Relaxed structures: Mg3HgZnS5

Biaxial strain was applied to Mg3HgZnS5 in the (11-20) plane. Positive strain is tensile. Indices refer to the conventional cell of the ordered crystal (R3m). The atoms and the rest of the lattice relaxed, so that the only stress is the imposed one.

Mg3HgZnS5 (R3m), +0.5% biaxial strain in the (11-20) plane, relaxed in HSE06 (VASP):
{"group": "Cm", "cell": {"a": 6.972, "b": 3.988, "c": 16.604, "beta": 98.05}, "sites": [["Hg", "2a", 0.1001, 0.5, 0.7949], ["Mg", "2a", 0.0032, 0, 0.0068], ["Mg", "2a", 0.1975, 0, 0.592], ["Mg", "2a", 0.4027, 0, 0.2061], ["S", "2a", 0.0457, 0.5, 0.6401], ["S", "2a", 0.1463, 0, 0.4424], ["S", "2a", 0.2512, 0.5, 0.255], ["S", "2a", 0.352, 0, 0.0567], ["S", "2a", 0.4525, 0.5, 0.8577], ["Zn", "2a", 0.2988, 0.5, 0.3982]]}

Mg3HgZnS5 (R3m), +0.5% biaxial strain in the (11-20) plane, relaxed in PBEsol (VASP):
{"group": "Cm", "cell": {"a": 6.941, "b": 3.968, "c": 16.525, "beta": 98.05}, "sites": [["Hg", "2a", 0.0999, 0.5, 0.7943], ["Mg", "2a", 0.0031, 0, 0.0065], ["Mg", "2a", 0.1973, 0, 0.5916], ["Mg", "2a", 0.4033, 0, 0.207], ["S", "2a", 0.0454, 0.5, 0.64], ["S", "2a", 0.146, 0, 0.4414], ["S", "2a", 0.2519, 0.5, 0.2565], ["S", "2a", 0.352, 0, 0.0571], ["S", "2a", 0.452, 0.5, 0.857], ["Zn", "2a", 0.2991, 0.5, 0.3987]]}

Mg3HgZnS5 (R3m), +0.5% biaxial strain in the (11-20) plane, relaxed in r2SCAN (VASP):
{"group": "Cm", "cell": {"a": 6.958, "b": 3.979, "c": 16.603, "beta": 98.03}, "sites": [["Hg", "2a", 0.1003, 0.5, 0.794], ["Mg", "2a", 0.0034, 0, 0.0074], ["Mg", "2a", 0.1969, 0, 0.5913], ["Mg", "2a", 0.403, 0, 0.2067], ["S", "2a", 0.045, 0.5, 0.6392], ["S", "2a", 0.146, 0, 0.4418], ["S", "2a", 0.2515, 0.5, 0.2557], ["S", "2a", 0.3522, 0, 0.0575], ["S", "2a", 0.453, 0.5, 0.8586], ["Zn", "2a", 0.2987, 0.5, 0.3979]]}

Mg3HgZnS5 (R3m), +1% biaxial strain in the (11-20) plane, relaxed in HSE06 (VASP):
{"group": "Cm", "cell": {"a": 7.007, "b": 3.97, "c": 16.687, "beta": 98.05}, "sites": [["Hg", "2a", 0.1015, 0.5, 0.7947], ["Mg", "2a", 0.0039, 0, 0.0066], ["Mg", "2a", 0.1977, 0, 0.5919], ["Mg", "2a", 0.4034, 0, 0.2059], ["S", "2a", 0.0449, 0.5, 0.6404], ["S", "2a", 0.1455, 0, 0.4426], ["S", "2a", 0.2509, 0.5, 0.2552], ["S", "2a", 0.3517, 0, 0.0569], ["S", "2a", 0.4521, 0.5, 0.8577], ["Zn", "2a", 0.2984, 0.5, 0.398]]}

Mg3HgZnS5 (R3m), +1% biaxial strain in the (11-20) plane, relaxed in PBEsol (VASP):
{"group": "Cm", "cell": {"a": 6.976, "b": 3.95, "c": 16.608, "beta": 98.05}, "sites": [["Hg", "2a", 0.1014, 0.5, 0.794], ["Mg", "2a", 0.0038, 0, 0.0063], ["Mg", "2a", 0.1975, 0, 0.5915], ["Mg", "2a", 0.4042, 0, 0.2068], ["S", "2a", 0.0446, 0.5, 0.6403], ["S", "2a", 0.145, 0, 0.4416], ["S", "2a", 0.2516, 0.5, 0.2567], ["S", "2a", 0.3517, 0, 0.0573], ["S", "2a", 0.4517, 0.5, 0.857], ["Zn", "2a", 0.2986, 0.5, 0.3985]]}

Mg3HgZnS5 (R3m), +1% biaxial strain in the (11-20) plane, relaxed in r2SCAN (VASP):
{"group": "Cm", "cell": {"a": 6.993, "b": 3.961, "c": 16.685, "beta": 98.03}, "sites": [["Hg", "2a", 0.102, 0.5, 0.7938], ["Mg", "2a", 0.0041, 0, 0.0073], ["Mg", "2a", 0.197, 0, 0.5911], ["Mg", "2a", 0.4038, 0, 0.2066], ["S", "2a", 0.044, 0.5, 0.6394], ["S", "2a", 0.1451, 0, 0.4419], ["S", "2a", 0.2512, 0.5, 0.2559], ["S", "2a", 0.3519, 0, 0.0577], ["S", "2a", 0.4528, 0.5, 0.8587], ["Zn", "2a", 0.2982, 0.5, 0.3977]]}

Mg3HgZnS5 (R3m), +1.5% biaxial strain in the (11-20) plane, relaxed in HSE06 (VASP):
{"group": "Cm", "cell": {"a": 7.041, "b": 3.953, "c": 16.769, "beta": 98.05}, "sites": [["Hg", "2a", 0.1028, 0.5, 0.7946], ["Mg", "2a", 0.0043, 0, 0.0064], ["Mg", "2a", 0.1979, 0, 0.5918], ["Mg", "2a", 0.404, 0, 0.2058], ["S", "2a", 0.0442, 0.5, 0.6406], ["S", "2a", 0.1449, 0, 0.4427], ["S", "2a", 0.2505, 0.5, 0.2554], ["S", "2a", 0.3513, 0, 0.057], ["S", "2a", 0.4518, 0.5, 0.8578], ["Zn", "2a", 0.2982, 0.5, 0.3978]]}

Mg3HgZnS5 (R3m), +1.5% biaxial strain in the (11-20) plane, relaxed in PBEsol (VASP):
{"group": "Cm", "cell": {"a": 7.01, "b": 3.932, "c": 16.69, "beta": 98.05}, "sites": [["Hg", "2a", 0.1031, 0.5, 0.7939], ["Mg", "2a", 0.0045, 0, 0.0061], ["Mg", "2a", 0.1977, 0, 0.5913], ["Mg", "2a", 0.4048, 0, 0.2067], ["S", "2a", 0.0438, 0.5, 0.6406], ["S", "2a", 0.1439, 0, 0.4417], ["S", "2a", 0.2512, 0.5, 0.2569], ["S", "2a", 0.3514, 0, 0.0574], ["S", "2a", 0.4516, 0.5, 0.8571], ["Zn", "2a", 0.298, 0.5, 0.3983]]}

Mg3HgZnS5 (R3m), +1.5% biaxial strain in the (11-20) plane, relaxed in r2SCAN (VASP):
{"group": "Cm", "cell": {"a": 7.027, "b": 3.944, "c": 16.768, "beta": 98.03}, "sites": [["Hg", "2a", 0.1035, 0.5, 0.7936], ["Mg", "2a", 0.0044, 0, 0.0071], ["Mg", "2a", 0.1969, 0, 0.5909], ["Mg", "2a", 0.4043, 0, 0.2065], ["S", "2a", 0.043, 0.5, 0.6396], ["S", "2a", 0.1448, 0, 0.442], ["S", "2a", 0.2508, 0.5, 0.2561], ["S", "2a", 0.3514, 0, 0.0579], ["S", "2a", 0.4524, 0.5, 0.8588], ["Zn", "2a", 0.2985, 0.5, 0.3975]]}

Mg3HgZnS5 (R3m), +1.5% biaxial strain in the (11-20) plane, other dimensions held, relaxed in HSE06 (VASP):
{"group": "Cm", "cell": {"a": 7.041, "b": 4.005, "c": 16.769, "beta": 98.05}, "sites": [["Hg", "2a", 0.1008, 0.5, 0.7951], ["Mg", "2a", 0.0034, 0, 0.0065], ["Mg", "2a", 0.1978, 0, 0.5921], ["Mg", "2a", 0.403, 0, 0.206], ["S", "2a", 0.0456, 0.5, 0.6405], ["S", "2a", 0.1461, 0, 0.4426], ["S", "2a", 0.251, 0.5, 0.2551], ["S", "2a", 0.3518, 0, 0.0567], ["S", "2a", 0.452, 0.5, 0.8574], ["Zn", "2a", 0.2985, 0.5, 0.3979]]}

Mg3HgZnS5 (R3m), +1.5% biaxial strain in the (11-20) plane, other dimensions held, relaxed in PBEsol (VASP):
{"group": "Cm", "cell": {"a": 7.01, "b": 3.988, "c": 16.69, "beta": 98.05}, "sites": [["Hg", "2a", 0.1004, 0.5, 0.7944], ["Mg", "2a", 0.0034, 0, 0.0062], ["Mg", "2a", 0.1977, 0, 0.5917], ["Mg", "2a", 0.4037, 0, 0.2069], ["S", "2a", 0.0454, 0.5, 0.6404], ["S", "2a", 0.1456, 0, 0.4416], ["S", "2a", 0.2517, 0.5, 0.2566], ["S", "2a", 0.3519, 0, 0.0571], ["S", "2a", 0.4516, 0.5, 0.8567], ["Zn", "2a", 0.2986, 0.5, 0.3984]]}

Mg3HgZnS5 (R3m), +1.5% biaxial strain in the (11-20) plane, other dimensions held, relaxed in r2SCAN (VASP):
{"group": "Cm", "cell": {"a": 7.027, "b": 3.997, "c": 16.768, "beta": 98.03}, "sites": [["Hg", "2a", 0.1007, 0.5, 0.7942], ["Mg", "2a", 0.0035, 0, 0.0072], ["Mg", "2a", 0.1972, 0, 0.5913], ["Mg", "2a", 0.4034, 0, 0.2067], ["S", "2a", 0.0448, 0.5, 0.6395], ["S", "2a", 0.1461, 0, 0.4419], ["S", "2a", 0.2514, 0.5, 0.2558], ["S", "2a", 0.3518, 0, 0.0575], ["S", "2a", 0.4524, 0.5, 0.8584], ["Zn", "2a", 0.2988, 0.5, 0.3976]]}
